Crystal record: Mg3ZnSeTe3 (Pm)

This crystal was derived from Hg3ZnSeTe3 (Pm; itself made from HgTe by substitution) by replacing Hg by Mg.

Method
Structure relaxed by r2SCAN in a DFT program. Relaxed separately: the hybrid HSE06, PBEsol and the machine-learned potential MACE-MPA-0.

Computing times, on virtual CPUs of a shared AMD EPYC server
Method | k-points | One run
r2SCAN | 5×8×5 | 2.8 min on 1 CPU
PBEsol | 5×8×5 | 2.3 min on 1 CPU
HSE03 | 5×8×5 | 62 s on 8 CPUs
HSE06 | 5×8×5 | 64 s on 8 CPUs
MACE-MPA-0 | n/a | under 1 s on 1 CPU
One run is the wall time to compute the 8-atom cell from scratch, at fixed geometry with those k-points, plus any analysis of its bands, orbitals and charges, which differs between methods.

Spin-orbit coupling is left out of the properties listed below, though the crystal holds Te.

Properties
Property | Method and value
Band gap (eV) | r2SCAN gives 2.03, HSE06 gives 2.36, PBEsol gives 1.42
Formation energy (eV/atom) | r2SCAN gives −0.998, HSE06 gives −0.993, PBEsol gives −0.779, MACE-MPA-0 gives −0.858
Volume per atom (Å³) | r2SCAN gives 30.57, HSE06 gives 30.69, PBEsol gives 30.13, MACE-MPA-0 gives 31.45
Bulk modulus (GPa) | MACE-MPA-0 gives 40
Harmonic-mean electron mass (m_e) | r2SCAN gives 0.185, HSE06 gives 0.179
Harmonic-mean hole mass (m_e) | r2SCAN gives 0.44, HSE06 gives 0.39

In r2SCAN the gap is direct; the valence edge is mainly Te p.

Stability
At 0 K, r2SCAN finds no imaginary vibration at the zone centre.

Structure
Monoclinic, Pm (No. 6), with a = 7.646 Å, b = 4.417 Å, c = 7.690 Å, β = 109.6°
Zn 1b (0.488, 1/2, 0.994)
Se 1b (0.136, 1/2, 0.880)
Te 1b (0.621, 1/2, 0.363), 1a (0.118, 0, 0.371), 1a (0.619, 0, 0.882)
Mg 1a (0.014, 0, 0.989), 1b (0.007, 1/2, 0.521), 1a (0.497, 0, 0.500)

Zn has 1 Se at 2.53 and 3 Te at 2.67 to 2.68 Å.